Sn4C2TeSe (P-6m2)

This crystal was modelled from Zr4C2TeSe (P-6m2) by replacing Zr by Sn.

How was it computed?
We optimised the atoms and lattice with plane-wave r2SCAN in our DFT code, keeping the symmetry. For comparison we relaxed it with the hybrid HSE06 (our DFT code), PBEsol (our DFT code) and the machine-learned potential SevenNet-l3i5.

Computing times, on virtual CPUs of a shared AMD EPYC server
Method | k-points | One run
r2SCAN (our DFT code) | 14×14×3 | 86 s on 1 CPU
PBEsol (our DFT code) | 14×14×3 | 55 s on 1 CPU
r2SCAN+rVV10 (VASP) | 14×14×3 | not given
HSE06 (our DFT code) | 13×13×3 | 64 s on 12 CPUs
SevenNet-l3i5 | n/a | under 1 s on 1 CPU
One run is the wall time to compute the 8-atom cell from scratch, at fixed geometry with those k-points, plus any analysis of its bands, orbitals and charges, which differs between methods.

The formation energy's elemental references include diamond-cubic C. HSE06 tends to make a metal's bands too wide and its moments too large, so a GGA is often nearer to measurement. The density of states is a broadened average over interpolated bands, and can be 20% or more from the value at the Fermi level itself.

Where are the atoms?
Hexagonal, P-6m2 (No. 187), with a = 3.731 Å, c = 13.466 Å
C 2h (1/3, 2/3, 0.2569)
Se 1b (0, 0, 1/2)
Sn 2i (2/3, 1/3, 0.3523), 2g (0, 0, 0.1628)
Te 1e (2/3, 1/3, 0)

What is known of its stability?
At 0 K, PBEsol finds no imaginary vibration at the zone centre, though SevenNet-l3i5 finds it unstable, with imaginary vibration at the zone centre (down to 117i cm⁻¹). In r2SCAN it is unstable against its elements.

What does the calculation predict?
Property | r2SCAN | HSE06 | PBEsol | SevenNet-l3i5
Formation energy (eV/atom) | 0.640 | 0.712 | 0.558 | 0.634
Volume per atom (Å³) | 20.29 | 19.96 | 19.80 | 21.19
Bulk modulus (GPa) | 82 | n/a | 83 | 49
Density of states at E_F (states/eV per atom) | 0.40 | 0.37 | 0.41 | n/a
Shear modulus (GPa) | 34 | n/a | 31 | 13
Debye temperature from elasticity (K) | 265 | n/a | 253 | 165
Highest phonon at Γ (cm⁻¹) | n/a | n/a | 235 | 333

It has no band gap in r2SCAN, and the states at the Fermi level are mainly Sn p, Sn s and C p. It has none in HSE06 either.